Relaxed structures: LaPtAlO6

In LaPtAlO6, every Al atom was replaced by Ga or In. Each began in the structure of LaPtAlO6, and the atoms and the lattice relaxed within its symmetry.

LaPtAlO6 (P312), relaxed in OFR2 (VASP):
{"group": "P312", "cell": {"a": 5.074, "c": 5.174}, "sites": [["Al", "1b", 0, 0, 0.5], ["La", "1c", "1/3", "2/3", 0], ["O", "6l", 0.3249, 0.0299, 0.2954], ["Pt", "1f", "2/3", "1/3", 0.5]]}

LaPtAlO6 (P312), relaxed in optB88-vdW (SIESTA):
{"group": "P312", "cell": {"a": 5.146, "c": 5.202}, "sites": [["Al", "1b", 0, 0, 0.5], ["La", "1c", "1/3", "2/3", 0], ["O", "6l", 0.3257, 0.0321, 0.294], ["Pt", "1f", "2/3", "1/3", 0.5]]}

LaPtGaO6 (P312), relaxed in PBEsol (Quantum ESPRESSO):
{"group": "P312", "cell": {"a": 5.171, "c": 5.136}, "sites": [["Ga", "1b", 0, 0, 0.5], ["La", "1c", "1/3", "2/3", 0], ["O", "6l", 0.3396, 0.0358, 0.291], ["Pt", "1f", "2/3", "1/3", 0.5]]}

LaPtGaO6 (P312), relaxed in OFR2 (VASP):
{"group": "P312", "cell": {"a": 5.175, "c": 5.131}, "sites": [["Ga", "1b", 0, 0, 0.5], ["La", "1c", "1/3", "2/3", 0], ["O", "6l", 0.3373, 0.0347, 0.2901], ["Pt", "1f", "2/3", "1/3", 0.5]]}

LaPtGaO6 (P312), relaxed in optB88-vdW (SIESTA):
{"group": "P312", "cell": {"a": 5.258, "c": 5.159}, "sites": [["Ga", "1b", 0, 0, 0.5], ["La", "1c", "1/3", "2/3", 0], ["O", "6l", 0.3392, 0.0379, 0.2877], ["Pt", "1f", "2/3", "1/3", 0.5]]}

LaPtInO6 (P312), relaxed in PBEsol (Quantum ESPRESSO):
{"group": "P312", "cell": {"a": 5.417, "c": 4.989}, "sites": [["In", "1b", 0, 0, 0.5], ["La", "1c", "1/3", "2/3", 0], ["O", "6l", 0.363, 0.0426, 0.281], ["Pt", "1f", "2/3", "1/3", 0.5]]}

LaPtInO6 (P312), relaxed in OFR2 (VASP):
{"group": "P312", "cell": {"a": 5.432, "c": 4.982}, "sites": [["In", "1b", 0, 0, 0.5], ["La", "1c", "1/3", "2/3", 0], ["O", "6l", 0.3622, 0.042, 0.2792], ["Pt", "1f", "2/3", "1/3", 0.5]]}

LaPtInO6 (P312), relaxed in optB88-vdW (SIESTA):
{"group": "P312", "cell": {"a": 5.524, "c": 4.99}, "sites": [["In", "1b", 0, 0, 0.5], ["La", "1c", "1/3", "2/3", 0], ["O", "6l", 0.3634, 0.0445, 0.277], ["Pt", "1f", "2/3", "1/3", 0.5]]}

LaPtInO6 (P312), held on the lattice of LaPtAlO6, relaxed in r2SCAN (VASP):
{"group": "P312", "cell": {"a": 5.075, "c": 5.213}, "sites": [["In", "1b", 0, 0, 0.5], ["La", "1c", "1/3", "2/3", 0], ["O", "6l", 0.3592, 0.0382, 0.2775], ["Pt", "1f", "2/3", "1/3", 0.5]]}

LaPtInO6 (P312), held on the lattice of LaPtAlO6, relaxed in PBEsol (Quantum ESPRESSO):
{"group": "P312", "cell": {"a": 5.067, "c": 5.182}, "sites": [["In", "1b", 0, 0, 0.5], ["La", "1c", "1/3", "2/3", 0], ["O", "6l", 0.3595, 0.0385, 0.2768], ["Pt", "1f", "2/3", "1/3", 0.5]]}

LaPtInO6 (P312), held on the lattice of LaPtAlO6, relaxed in OFR2 (VASP):
{"group": "P312", "cell": {"a": 5.074, "c": 5.174}, "sites": [["In", "1b", 0, 0, 0.5], ["La", "1c", "1/3", "2/3", 0], ["O", "6l", 0.359, 0.0386, 0.2745], ["Pt", "1f", "2/3", "1/3", 0.5]]}

LaPtInO6 (P312), held on the lattice of LaPtAlO6, relaxed in optB88-vdW (SIESTA):
{"group": "P312", "cell": {"a": 5.145, "c": 5.203}, "sites": [["In", "1b", 0, 0, 0.5], ["La", "1c", "1/3", "2/3", 0], ["O", "6l", 0.3598, 0.0421, 0.2725], ["Pt", "1f", "2/3", "1/3", 0.5]]}
